Hexagonal Pt6GeGa2 from first principles

Pt6GeGa2 was derived from Pt6GeSi2 (P-6; itself made from Pt2Si by substitution) by replacing Si by Ga.

We optimised the atoms and lattice with plane-wave r2SCAN in VASP, keeping the symmetry. For comparison we relaxed it with the machine-learned potential PET-MAD-S 1.6.

Computing times, on virtual CPUs of a shared Intel Xeon server
Method | k-points | One run
r2SCAN (VASP) | 6×6×10 | not given
r2SCAN (GPAW) | 6×6×10 | 3 min on 8 CPUs
SCAN (VASP) | 6×6×10 | not given
PET-MAD-S 1.6 | n/a | under 1 s on 1 CPU
One run is the wall time to compute the 9-atom cell from scratch, at fixed geometry with those k-points, plus any analysis of its bands, orbitals and charges, which differs between methods.

A machine-learned potential finds that this structure, once disturbed, distorts and gains at least 15 meV per atom. The density of states is a broadened average over interpolated bands, and can be 20% or more from the value at the Fermi level itself.

data_Pt6GeGa2
_symmetry_space_group_name_H-M 'P-6'
_symmetry_Int_Tables_number 174
_cell_length_a 6.596
_cell_length_b 6.596
_cell_length_c 3.685
_cell_angle_alpha 90
_cell_angle_beta 90
_cell_angle_gamma 120
loop_
_atom_site_label
_atom_site_fract_x
_atom_site_fract_y
_atom_site_fract_z
Ga1 0.3333 0.6667 0
Ga2 0 0 0.5
Ge1 0.6667 0.3333 0
Pt1 0.0138 0.6137 0.5
Pt2 0.2729 0.0103 0

At 0 K, PET-MAD-S 1.6 finds it unstable, with imaginary vibration at the zone centre (down to 59i cm⁻¹).

Formation energy (eV/atom): r2SCAN gives −0.448, PET-MAD-S 1.6 gives −0.463
Volume per atom (Å³): r2SCAN gives 15.42, PET-MAD-S 1.6 gives 15.41
Bulk modulus (GPa): PET-MAD-S 1.6 gives 179
Density of states within 0.4 eV of E_F (states/eV per atom): r2SCAN gives 0.40

It has no band gap in r2SCAN, and the states at the Fermi level are mainly Pt d.